Relaxed structures: Ti3WRu2

The outermost plane of Ru on both faces of a (110) film of Ti3WRu2 was replaced by Co, Ir or Pt. The film has 24 atoms in its cell. They relaxed, at the in-plane lattice that an earlier step gave it.

A (110) film of Ti3WRu2, about 9 Å thick, relaxed in PBEsol:
24
Lattice="9.3327 0 0 0 4.3319 0 0 0 19.4978" pbc="T T F"
W 4.666 0 6.523
Ti 0 2.166 6.519
Ti 3.036 2.166 6.542
Ti 6.297 2.166 6.542
Ru 1.565 0 6.649
Ru 7.767 0 6.649
W 4.666 2.166 8.643
Ti 0 0 8.659
Ti 3.06 0 8.666
Ti 6.273 0 8.666
Ru 1.513 2.166 8.668
Ru 7.82 2.166 8.668
Ru 1.513 0 10.83
Ru 7.82 0 10.83
Ti 0 2.166 10.839
Ti 3.06 2.166 10.831
Ti 6.273 2.166 10.831
W 4.666 0 10.855
Ru 1.565 2.166 12.849
Ru 7.767 2.166 12.849
Ti 0 0 12.979
Ti 3.036 0 12.955
Ti 6.297 0 12.955
W 4.666 2.166 12.975

A (110) film of Ti3WRu2, about 9 Å thick, relaxed in r2SCAN:
24
Lattice="9.3327 0 0 0 4.3319 0 0 0 19.4978" pbc="T T F"
W 4.666 0 6.456
Ti 0 2.166 6.474
Ti 3.037 2.166 6.508
Ti 6.295 2.166 6.508
Ru 1.562 0 6.601
Ru 7.77 0 6.601
Ti 0 0 8.65
W 4.666 2.166 8.634
Ti 3.06 0 8.651
Ti 6.273 0 8.651
Ru 1.511 2.166 8.658
Ru 7.821 2.166 8.658
Ru 1.511 0 10.839
Ru 7.821 0 10.839
Ti 0 2.166 10.848
Ti 3.06 2.166 10.847
Ti 6.273 2.166 10.847
W 4.666 0 10.864
Ru 1.562 2.166 12.896
Ru 7.77 2.166 12.896
Ti 0 0 13.024
Ti 3.037 0 12.989
Ti 6.295 0 12.989
W 4.666 2.166 13.042

A (110) film of Ti3WRu2, about 9 Å thick, with Co for the outermost Ru, spin-polarized, relaxed in PBEsol:
24
Lattice="9.3327 0 0 0 4.3319 0 0 0 19.4564" pbc="T T F"
Ti 0 2.166 6.536
Ti 2.999 2.166 6.523
Ti 6.334 2.166 6.523
W 4.666 0 6.624
Co 1.517 0 6.783
Co 7.816 0 6.783
Ti 0 0 8.637
Ru 1.509 2.166 8.627
W 4.666 2.166 8.585
Ru 7.824 2.166 8.627
Ti 3.026 0 8.651
Ti 6.307 0 8.651
Ru 1.509 0 10.829
Ru 7.824 0 10.829
Ti 0 2.166 10.819
Ti 3.026 2.166 10.805
Ti 6.307 2.166 10.805
W 4.666 0 10.871
Co 1.517 2.166 12.673
Co 7.816 2.166 12.673
W 4.666 2.166 12.832
Ti 0 0 12.921
Ti 2.999 0 12.933
Ti 6.334 0 12.933

A (110) film of Ti3WRu2, about 9 Å thick, with Co for the outermost Ru, spin-polarized, relaxed in r2SCAN (doubtful):
24
Lattice="9.3327 0 0 0 4.3319 0 0 0 19.4564" pbc="T T F"
W 4.666 0 6.544
Ti 0 2.166 6.497
Ti 3.007 2.166 6.47
Ti 6.326 2.166 6.47
Co 1.514 0 6.687
Co 7.819 0 6.687
Ti 0 0 8.632
Ti 3.05 0 8.632
Ti 6.283 0 8.632
Ru 1.513 2.166 8.62
W 4.666 2.166 8.573
Ru 7.82 2.166 8.62
Ru 1.513 0 10.836
Ru 7.82 0 10.836
Ti 0 2.166 10.825
Ti 3.05 2.166 10.824
Ti 6.283 2.166 10.824
W 4.666 0 10.884
Co 1.514 2.166 12.769
Co 7.819 2.166 12.769
W 4.666 2.166 12.913
Ti 0 0 12.96
Ti 3.007 0 12.987
Ti 6.326 0 12.987

A (110) film of Ti3WRu2, about 9 Å thick, with Ir for the outermost Ru, relaxed in PBEsol:
24
Lattice="9.3327 0 0 0 4.3319 0 0 0 19.4564" pbc="T T F"
Ti 0 2.166 6.421
W 4.666 0 6.47
Ti 3.048 2.166 6.475
Ti 6.285 2.166 6.475
Ir 1.556 0 6.63
Ir 7.777 0 6.63
Ti 3.079 0 8.647
Ti 6.254 0 8.647
Ru 1.511 2.166 8.64
W 4.666 2.166 8.612
Ru 7.821 2.166 8.64
Ti 0 0 8.665
Ru 1.511 0 10.816
W 4.666 0 10.844
Ru 7.821 0 10.816
Ti 0 2.166 10.791
Ti 3.079 2.166 10.81
Ti 6.254 2.166 10.81
Ir 1.556 2.166 12.826
Ir 7.777 2.166 12.826
Ti 0 0 13.036
Ti 3.048 0 12.982
Ti 6.285 0 12.982
W 4.666 2.166 12.986

A (110) film of Ti3WRu2, about 9 Å thick, with Ir for the outermost Ru, relaxed in r2SCAN:
24
Lattice="9.3327 0 0 0 4.3319 0 0 0 19.4564" pbc="T T F"
W 4.666 0 6.401
Ti 0 2.166 6.375
Ti 3.053 2.166 6.436
Ti 6.28 2.166 6.436
Ir 1.56 0 6.596
Ir 7.772 0 6.596
Ti 3.079 0 8.633
Ti 6.253 0 8.633
Ru 1.511 2.166 8.629
W 4.666 2.166 8.596
Ru 7.822 2.166 8.629
Ti 0 0 8.653
Ru 1.511 0 10.828
Ru 7.822 0 10.828
Ti 0 2.166 10.803
Ti 3.079 2.166 10.823
Ti 6.253 2.166 10.823
W 4.666 0 10.86
Ir 1.56 2.166 12.86
Ir 7.772 2.166 12.86
Ti 3.053 0 13.021
Ti 6.28 0 13.021
Ti 0 0 13.081
W 4.666 2.166 13.055

A (110) film of Ti3WRu2, about 9 Å thick, with Pt for the outermost Ru, relaxed in PBEsol:
24
Lattice="9.3327 0 0 0 4.3319 0 0 0 19.4564" pbc="T T F"
Ti 0 2.166 6.433
W 4.666 0 6.482
Ti 3.113 2.166 6.455
Ti 6.219 2.166 6.455
Pt 1.528 0 6.582
Pt 7.804 0 6.582
Ti 3.092 0 8.649
Ti 6.241 0 8.649
Ru 1.503 2.166 8.624
W 4.666 2.166 8.615
Ru 7.829 2.166 8.624
Ti 0 0 8.699
Ru 1.503 0 10.832
W 4.666 0 10.841
Ru 7.829 0 10.832
Ti 0 2.166 10.757
Ti 3.092 2.166 10.807
Ti 6.241 2.166 10.807
Pt 1.528 2.166 12.875
Pt 7.804 2.166 12.875
Ti 0 0 13.024
Ti 3.113 0 13.001
Ti 6.219 0 13.001
W 4.666 2.166 12.975

A (110) film of Ti3WRu2, about 9 Å thick, with Pt for the outermost Ru, relaxed in r2SCAN:
24
Lattice="9.3327 0 0 0 4.3319 0 0 0 19.4564" pbc="T T F"
W 4.666 0 6.42
Ti 0 2.166 6.379
Ti 3.112 2.166 6.407
Ti 6.221 2.166 6.407
Pt 1.531 0 6.547
Pt 7.802 0 6.547
Ti 3.092 0 8.635
Ti 6.241 0 8.635
Ru 1.503 2.166 8.61
W 4.666 2.166 8.596
Ru 7.83 2.166 8.61
Ti 0 0 8.684
Ru 1.503 0 10.846
Ru 7.83 0 10.846
Ti 0 2.166 10.772
Ti 3.092 2.166 10.822
Ti 6.241 2.166 10.822
W 4.666 0 10.86
Pt 1.531 2.166 12.909
Pt 7.802 2.166 12.909
Ti 3.112 0 13.049
Ti 6.221 0 13.049
W 4.666 2.166 13.037
Ti 0 0 13.077
